Relaxed structures: InAl5P2As4

One point defect at a time was put into InAl5P2As4: As vacancy (site 2 of 4); As vacancy (site 3 of 4); O interstitial. The perfect cell has 24 atoms. Its lattice was held, and the atoms relaxed.

A neutral As vacancy (site 2 of 4) in InAl5P2As4 (Pm), 24-atom cell, relaxed in r2SCAN:
23
Lattice="0 8.0241 0 6.9536 4.012 -0.0047 0.0067 -4.012 -9.8515" pbc="T T T"
Al 3.416 2.006 -9.79
P 2.316 -0.03 -9.119
As 5.816 2.006 -9.102
P 2.316 4.042 -9.119
As 5.817 6.018 -9.063
Al 5.793 2.006 -6.624
Al 5.887 6.018 -6.569
In 2.121 -0.407 -6.491
In 2.121 4.419 -6.491
As 4.722 4.024 -5.763
As 4.722 8.012 -5.763
As 1.2 2.006 -5.731
Al 1.153 2.006 -3.301
Al 4.702 3.986 -3.314
Al 4.702 8.05 -3.314
Al 1.143 6.018 -3.011
P 0.016 0.014 -2.48
As 3.496 2.006 -2.488
P 0.016 3.999 -2.48
As 3.521 6.018 -2.484
Al 0.057 4.025 -0.053
Al 0.057 8.011 -0.053
Al 3.449 2.006 -0.028

A neutral As vacancy (site 2 of 4) in InAl5P2As4 (Pm), 24-atom cell, relaxed in PBEsol:
23
Lattice="0 8.022 0 6.9369 4.011 0.0027 -0.0038 -4.011 -9.83" pbc="T T T"
Al 3.389 2.005 -9.749
P 2.297 -0.034 -9.075
As 5.798 2.005 -9.08
P 2.297 4.045 -9.075
As 5.792 6.016 -9.036
Al 5.807 2.005 -6.594
In 2.099 -0.409 -6.46
In 2.099 4.42 -6.46
Al 5.863 6.016 -6.545
As 1.198 2.005 -5.721
As 4.693 4.021 -5.749
As 4.693 8.012 -5.749
Al 1.139 2.005 -3.289
Al 4.69 3.989 -3.295
Al 4.69 8.044 -3.295
Al 1.142 6.016 -3.092
P 0.019 0.007 -2.485
As 3.482 2.005 -2.475
P 0.019 4.004 -2.485
As 3.507 6.016 -2.463
Al 0.061 4.03 -0.062
Al 0.061 8.003 -0.062
Al 3.438 2.005 -0.016

A neutral As vacancy (site 3 of 4) in InAl5P2As4 (Pm), 24-atom cell, relaxed in r2SCAN:
23
Lattice="0 8.0241 0 6.9536 4.012 -0.0047 0.0067 -4.012 -9.8515" pbc="T T T"
Al 0.078 0 -9.828
P 2.297 4.012 -9.182
P 2.363 0 -9.086
As 5.782 2.007 -9.071
As 5.782 6.018 -9.071
Al 5.735 2.009 -6.591
In 2.161 4.012 -6.597
Al 5.735 6.015 -6.591
In 3.038 0 -6.42
As 1.053 1.852 -5.728
As 4.629 4.012 -5.745
As 1.053 6.172 -5.728
Al 1.049 1.985 -3.301
Al 4.692 4.012 -3.302
Al 1.049 6.039 -3.301
Al 4.675 8.024 -2.987
As 3.431 2.028 -2.522
As 3.431 5.996 -2.522
P 0.02 4.012 -2.439
P 6.925 4.012 -2.448
Al 0.011 0 -0.054
Al 3.42 2.016 -0.024
Al 3.42 6.008 -0.024

A neutral As vacancy (site 3 of 4) in InAl5P2As4 (Pm), 24-atom cell, relaxed in PBEsol:
23
Lattice="0 8.022 0 6.9369 4.011 0.0027 -0.0038 -4.011 -9.83" pbc="T T T"
Al 0.065 0 -9.8
P 2.351 0 -9.052
P 2.282 4.011 -9.148
As 5.755 2.002 -9.035
As 5.755 6.02 -9.035
Al 5.706 1.989 -6.556
In 2.137 4.011 -6.572
Al 5.706 6.033 -6.556
In 3.026 0 -6.405
As 1.051 1.833 -5.718
As 4.605 4.011 -5.729
As 1.051 6.189 -5.718
Al 1.045 1.988 -3.286
Al 4.679 4.011 -3.283
Al 1.045 6.034 -3.286
Al 4.669 8.022 -3.066
As 3.424 2.022 -2.518
As 3.424 6 -2.518
P 0.017 4.011 -2.43
P 6.911 4.011 -2.433
Al 0.013 0 -0.051
Al 3.41 2.01 -0.023
Al 3.41 6.012 -0.023

A neutral O interstitial in InAl5P2As4 (Pm), 24-atom cell, relaxed in r2SCAN:
25
Lattice="0 8.0241 0 6.9536 4.012 -0.0047 0.0067 -4.012 -9.8515" pbc="T T T"
Al 6.911 4.234 -9.758
P 2.291 0.099 -9.207
P 2.32 4.072 -9.195
As 5.822 2.108 -9.078
As 5.716 6.204 -8.959
In 2.373 0.002 -6.674
Al 5.838 2.052 -6.612
In 2.356 4.012 -6.644
Al 5.794 6.095 -6.523
As 1.089 1.989 -5.684
As 4.771 4.048 -5.72
As 1.102 6.023 -5.666
As 4.761 8.111 -5.666
Al 1.159 1.668 -3.287
Al 4.73 4.046 -3.276
Al 1.203 5.956 -3.231
Al 4.589 8.213 -3.228
As 3.399 2.137 -2.47
O 0.101 2.757 -2.504
As 3.562 6.079 -2.498
P 0.004 -0.209 -2.425
P 6.746 8.326 -2.267
Al 0.029 0.079 -0.057
Al 3.395 2.094 -0.026
Al 3.466 6.094 -0.046

A neutral O interstitial in InAl5P2As4 (Pm), 24-atom cell, relaxed in PBEsol:
25
Lattice="0 8.022 0 6.9369 4.011 0.0027 -0.0038 -4.011 -9.83" pbc="T T T"
Al 6.89 4.245 -9.722
P 2.28 0.105 -9.179
P 2.31 4.07 -9.172
As 5.806 2.113 -9.064
As 5.689 6.216 -8.932
In 2.363 0.01 -6.656
Al 5.823 2.05 -6.605
In 2.35 4.014 -6.632
Al 5.77 6.099 -6.5
As 1.083 1.997 -5.67
As 4.759 4.044 -5.708
As 1.101 6.025 -5.661
As 4.743 8.118 -5.646
Al 1.134 1.652 -3.274
Al 4.727 4.048 -3.265
Al 1.218 5.921 -3.23
Al 4.564 8.234 -3.212
As 3.367 2.161 -2.457
O 0.038 2.718 -2.479
As 3.566 6.084 -2.493
P 0.006 -0.246 -2.42
P 6.724 8.311 -2.252
Al 0.036 0.082 -0.062
Al 3.385 2.096 -0.016
Al 3.461 6.094 -0.043
